Tetragonal Ag3NiO3 from first principles

The starting structure is that of Na3CuO3 (P42/mnm), with Cu replaced by Ni, and Na replaced by Ag.

VASP relaxed the atoms and the lattice in PBE+U, with PBE PAW potentials (O, Ni_pv, Ag), a 520 eV cutoff, Gaussian smearing of 0.05 eV, U = 6.2 eV on Ni d and 3×3×5 k-points along the computed cell's own vectors. r2SCAN was run once at that geometry, with no U, from the same starting spins. The spins are collinear and spin–orbit coupling is left out, so no moment has an orbital part. An atom's moment is the part within a sphere round it, so the atoms' moments needn't add up to the cell's.

Computing times, on virtual CPUs of a shared Intel Xeon server
Method | k-points | Work | Runs | Total CPU time
PBE+U (VASP) | 3×3×5 | 1 cell of 28 atoms, relaxed | 12 | 22 h
r2SCAN (VASP) | 3×3×5 | 1 cell of 28 atoms, fixed geometry | 1 | 72 min
A total includes any relaxation, mostly from another method's geometry, and further runs for band edges, spin states, other properties or references, whose cells and meshes can differ.

In a metal, r2SCAN tends to overstate moments. The PBE+U formation energy is against the pure elements, each relaxed by the same method but with no U on Ni. It includes the fitted corrections of Wang et al. (2021) that the Materials Project uses: −0.687 eV for each O and −2.541 eV for each Ni. In a test on known compounds, such values lay typically 0.05 eV per atom from measured enthalpies, and over 0.18 in one case of ten. It doesn't show whether the crystal is stable against other compounds.

Property | Method and value
Net spin moment of the 28-atom cell | PBE+U gives 0.00 μB, r2SCAN gives 0.01 μB
Formation energy | PBE+U gives −0.413 eV/atom
Volume | PBE+U gives 12.90 Å³ per atom

In PBE+U the state given has no atom with a moment of 0.1 μB or more, and no gap or one of under 0.1 eV. Its spins started with sizes of 3 μB on Ni. The crystal was first relaxed from a start with parallel spins, and two other patterns of signs were then tried at that geometry. Both ended with much the same moments as the first. An order that wasn't tried may lie lower. The relaxation kept the symmetry of the atoms and their starting spins. Any distortions of under 0.02 Å were then averaged out.

The crystal is tetragonal, P42/mnm (No. 136), with a = 9.070 Å, c = 4.390 Å. These and the sites are of the conventional cell, and the computed one has 28 atoms.

Element | Site | Position | Spin moment in PBE+U (μB) | Spin moment in r2SCAN (μB)
O | 4g | 0.4027, 0.5973, 0 | 0.00 | 0.00
O | 8i | 0.1817, 0.3979, 0 | 0.00 | 0.00
Ni | 4f | 0.3890, 0.3890, 0 | 0.00 | 0.00
Ag | 8i | 0.1091, 0.6641, 0 | 0.00 | 0.00
Ag | 4f | 0.1160, 0.1160, 0 | 0.00 | 0.00